Relaxed structures: Cu2HgSnS2Te2

In Cu2HgSnS2Te2, one Hg atom in 4 was replaced by Zn, Ga or Ag. All runs used one cell of 32 atoms, in which the atoms and the lattice relaxed.

Zn substituting for Hg in Cu2HgSnS2Te2 (Fmm2), 1 in 4, relaxed in r2SCAN:
{"group": "Imm2", "cell": {"a": 8.297, "b": 16.693, "c": 11.653}, "sites": [["Cu", "8e", 0.2449, 0.3759, 0.9972], ["Cu", "8e", 0.247, 0.3762, 0.5044], ["Hg", "2a", 0, 0, 0.7181], ["Hg", "4d", 0, 0.2499, 0.2148], ["S", "4c", 0.2387, 0.5, 0.0879], ["S", "4c", 0.2474, 0.5, 0.5973], ["S", "8e", 0.2386, 0.2487, 0.587], ["Sn", "2a", 0, 0, 0.2191], ["Sn", "2b", 0, 0.5, 0.2165], ["Sn", "4d", 0, 0.2495, 0.7169], ["Te", "4d", 0, 0.1245, 0.3723], ["Te", "4d", 0, 0.1265, 0.8758], ["Te", "4d", 0, 0.3761, 0.3711], ["Te", "4d", 0, 0.3811, 0.8596], ["Zn", "2b", 0, 0.5, 0.7101]]}

Zn substituting for Hg in Cu2HgSnS2Te2 (Fmm2), 1 in 4, relaxed in PBEsol:
{"group": "Imm2", "cell": {"a": 8.232, "b": 16.48, "c": 11.586}, "sites": [["Cu", "8e", 0.2447, 0.1242, 0.0027], ["Cu", "8e", 0.2467, 0.1238, 0.4952], ["Hg", "2b", 0, 0.5, 0.2842], ["Hg", "4d", 0, 0.2503, 0.7874], ["S", "4c", 0.2413, 0, 0.9135], ["S", "4c", 0.2444, 0, 0.404], ["S", "8e", 0.241, 0.2513, 0.4143], ["Sn", "2a", 0, 0, 0.7831], ["Sn", "2b", 0, 0.5, 0.781], ["Sn", "4d", 0, 0.251, 0.2824], ["Te", "4d", 0, 0.1179, 0.1385], ["Te", "4d", 0, 0.1253, 0.6274], ["Te", "4d", 0, 0.3743, 0.626], ["Te", "4d", 0, 0.3752, 0.1219], ["Zn", "2a", 0, 0, 0.2911]]}

Zn substituting for Hg in Cu2HgSnS2Te2 (Fmm2), 1 in 4, relaxed in HSE06:
{"group": "Imm2", "cell": {"a": 8.28, "b": 16.866, "c": 11.68}, "sites": [["Cu", "8e", 0.2449, 0.3758, 0.9978], ["Cu", "8e", 0.2483, 0.3761, 0.5037], ["Hg", "2a", 0, 0, 0.7197], ["Hg", "4d", 0, 0.2502, 0.2168], ["S", "4c", 0.2372, 0.5, 0.091], ["S", "4c", 0.2472, 0, 0.0986], ["S", "8e", 0.2374, 0.249, 0.5898], ["Sn", "2a", 0, 0, 0.2203], ["Sn", "2b", 0, 0.5, 0.2173], ["Sn", "4d", 0, 0.2505, 0.7171], ["Te", "4d", 0, 0.1242, 0.369], ["Te", "4d", 0, 0.1276, 0.8704], ["Te", "4d", 0, 0.3768, 0.3682], ["Te", "4d", 0, 0.3805, 0.8572], ["Zn", "2b", 0, 0.5, 0.7103]]}

Ga substituting for Hg in Cu2HgSnS2Te2 (Fmm2), 1 in 4, relaxed in r2SCAN:
{"group": "Imm2", "cell": {"a": 8.474, "b": 16.652, "c": 11.516}, "sites": [["Cu", "8e", 0.2386, 0.3755, 0.5033], ["Cu", "8e", 0.2496, 0.3769, 0.9964], ["Ga", "2b", 0, 0.5, 0.7147], ["Hg", "2a", 0, 0, 0.7223], ["Hg", "4d", 0, 0.245, 0.2129], ["S", "4c", 0.2206, 0.5, 0.5971], ["S", "4c", 0.2411, 0.5, 0.0899], ["S", "8e", 0.2356, 0.2481, 0.5877], ["Sn", "2a", 0, 0, 0.2017], ["Sn", "2b", 0, 0.5, 0.2142], ["Sn", "4d", 0, 0.2459, 0.7168], ["Te", "4d", 0, 0.1201, 0.3704], ["Te", "4d", 0, 0.1255, 0.8867], ["Te", "4d", 0, 0.3737, 0.3655], ["Te", "4d", 0, 0.379, 0.8643]]}

Ga substituting for Hg in Cu2HgSnS2Te2 (Fmm2), 1 in 4, relaxed in PBEsol:
{"group": "Imm2", "cell": {"a": 8.41, "b": 16.444, "c": 11.437}, "sites": [["Cu", "8e", 0.2388, 0.3756, 0.5039], ["Cu", "8e", 0.2497, 0.3767, 0.9962], ["Ga", "2b", 0, 0.5, 0.7154], ["Hg", "2a", 0, 0, 0.7195], ["Hg", "4d", 0, 0.2457, 0.2099], ["S", "4c", 0.2219, 0.5, 0.5959], ["S", "4c", 0.2442, 0.5, 0.0884], ["S", "8e", 0.2387, 0.2482, 0.5862], ["Sn", "2a", 0, 0, 0.202], ["Sn", "2b", 0, 0.5, 0.2143], ["Sn", "4d", 0, 0.2447, 0.7174], ["Te", "4d", 0, 0.1215, 0.3712], ["Te", "4d", 0, 0.1234, 0.8893], ["Te", "4d", 0, 0.3727, 0.3677], ["Te", "4d", 0, 0.379, 0.8667]]}

Ga substituting for Hg in Cu2HgSnS2Te2 (Fmm2), 1 in 4, relaxed in HSE06:
{"group": "Imm2", "cell": {"a": 8.449, "b": 16.811, "c": 11.563}, "sites": [["Cu", "8e", 0.2399, 0.1244, 0.4978], ["Cu", "8e", 0.2492, 0.1231, 0.0029], ["Ga", "2a", 0, 0, 0.2876], ["Hg", "2b", 0, 0.5, 0.2763], ["Hg", "4d", 0, 0.2545, 0.7835], ["S", "4c", 0.2245, 0, 0.4017], ["S", "4c", 0.239, 0, 0.9068], ["S", "8e", 0.235, 0.2515, 0.4092], ["Sn", "2a", 0, 0, 0.7846], ["Sn", "2b", 0, 0.5, 0.7957], ["Sn", "4d", 0, 0.252, 0.2835], ["Te", "4d", 0, 0.1204, 0.1392], ["Te", "4d", 0, 0.1254, 0.6367], ["Te", "4d", 0, 0.3728, 0.1205], ["Te", "4d", 0, 0.3799, 0.6314]]}

Ag substituting for Hg in Cu2HgSnS2Te2 (Fmm2), 1 in 4, relaxed in r2SCAN:
{"group": "Imm2", "cell": {"a": 8.257, "b": 16.739, "c": 11.755}, "sites": [["Ag", "2a", 0, 0, 0.2988], ["Cu", "8e", 0.2463, 0.1258, 0], ["Cu", "8e", 0.2492, 0.3757, 0.9974], ["Hg", "2b", 0, 0.5, 0.2812], ["Hg", "4d", 0, 0.2505, 0.7837], ["S", "4c", 0.2374, 0.5, 0.9114], ["S", "4c", 0.2386, 0, 0.911], ["S", "8e", 0.2379, 0.2497, 0.4109], ["Sn", "2a", 0, 0, 0.7825], ["Sn", "2b", 0, 0.5, 0.7857], ["Sn", "4d", 0, 0.2461, 0.2798], ["Te", "4d", 0, 0.1188, 0.1328], ["Te", "4d", 0, 0.124, 0.6283], ["Te", "4d", 0, 0.3725, 0.1294], ["Te", "4d", 0, 0.3767, 0.6282]]}

Ag substituting for Hg in Cu2HgSnS2Te2 (Fmm2), 1 in 4, relaxed in PBEsol:
{"group": "Imm2", "cell": {"a": 8.167, "b": 16.501, "c": 11.718}, "sites": [["Ag", "2b", 0, 0.5, 0.701], ["Cu", "8e", 0.2459, 0.3744, 0.0005], ["Cu", "8e", 0.2493, 0.1243, 0.003], ["Hg", "2a", 0, 0, 0.7162], ["Hg", "4d", 0, 0.2494, 0.2147], ["S", "4c", 0.2412, 0.5, 0.0873], ["S", "4c", 0.2419, 0, 0.0883], ["S", "8e", 0.2407, 0.2502, 0.5876], ["Sn", "2a", 0, 0, 0.2148], ["Sn", "2b", 0, 0.5, 0.218], ["Sn", "4d", 0, 0.2538, 0.7204], ["Te", "4d", 0, 0.1244, 0.3734], ["Te", "4d", 0, 0.1262, 0.8722], ["Te", "4d", 0, 0.3747, 0.3733], ["Te", "4d", 0, 0.383, 0.8679]]}

Ag substituting for Hg in Cu2HgSnS2Te2 (Fmm2), 1 in 4, relaxed in HSE06:
{"group": "Imm2", "cell": {"a": 8.204, "b": 16.922, "c": 11.815}, "sites": [["Ag", "2a", 0, 0, 0.2968], ["Cu", "8e", 0.2464, 0.1262, 0.9992], ["Cu", "8e", 0.249, 0.3759, 0.9971], ["Hg", "2b", 0, 0.5, 0.2804], ["Hg", "4d", 0, 0.2501, 0.7826], ["S", "4c", 0.2353, 0.5, 0.9103], ["S", "4c", 0.2372, 0, 0.9086], ["S", "8e", 0.2364, 0.2493, 0.408], ["Sn", "2a", 0, 0, 0.7816], ["Sn", "2b", 0, 0.5, 0.7861], ["Sn", "4d", 0, 0.2465, 0.2787], ["Te", "4d", 0, 0.1199, 0.1358], ["Te", "4d", 0, 0.1237, 0.6322], ["Te", "4d", 0, 0.3724, 0.1335], ["Te", "4d", 0, 0.3771, 0.6325]]}
